TaVNi (Amm2)

The starting structure is Materials Project mp-1217864.

Method
VASP relaxed the atoms and the lattice in PBE, with PBE PAW potentials (V_pv, Ni_pv, Ta_pv), a 520 eV cutoff, Gaussian smearing of 0.1 eV and 3×6×6 k-points along the computed cell's own vectors. The spins are collinear and spin–orbit coupling is left out, so no moment has an orbital part. An atom's moment is the part within a sphere round it, so the atoms' moments needn't add up to the cell's.

Computing times, on virtual CPUs of a shared server
Method | k-points | Work | Runs | Total CPU time
PBE (VASP) | 3×6×6 | 1 cell of 12 atoms, relaxed | 7 | 9.5 h
A total includes any relaxation, mostly from another method's geometry, and further runs for band edges, spin states, other properties or references, whose cells and meshes can differ.

The PBE formation energy is against the pure elements, each relaxed by the same method, and has no fitted corrections. In a test on known compounds, such values lay typically 0.05 eV per atom from measured enthalpies, and over 0.18 in one case of ten. It doesn't show whether the crystal is stable against other compounds.

Results
Net spin moment of the 12-atom cell: PBE gives 0.00 μB
Formation energy: PBE gives −0.218 eV/atom
Volume: PBE gives 13.99 Å³ per atom

In PBE the state given has no atom with a moment of 0.1 μB or more, and no gap or one of under 0.1 eV. Its spins started with sizes of 2.5 μB on V and 1.5 μB on Ni. The crystal was first relaxed from a start with parallel spins, and two other patterns of signs were then tried at that geometry. Both ended with much the same moments as the first. An order that wasn't tried may lie lower. The relaxation kept the symmetry of the atoms and their starting spins. Any distortions of under 0.02 Å were then averaged out.

Structure
The crystal is orthorhombic, Amm2 (No. 38), with a = 8.063 Å, b = 4.902 Å, c = 8.494 Å. These and the sites are of the conventional cell, and the computed one has 12 atoms.

Element | Site | Position | Spin moment in PBE (μB)
V | 2a | 0, 0, 0.1573 | 0.00
V | 4e | 1/2, 0.2544, 0.0866 | 0.00
V | 2b | 1/2, 0, 0.8277 | 0.00
Ni | 4c | 0.2451, 0, 0.0004 | 0.00
Ni | 4d | 0, 0.2444, 0.4049 | 0.00
Ta | 4c | 0.1844, 0, 0.6756 | 0.00
Ta | 4c | 0.3059, 0, 0.3407 | 0.00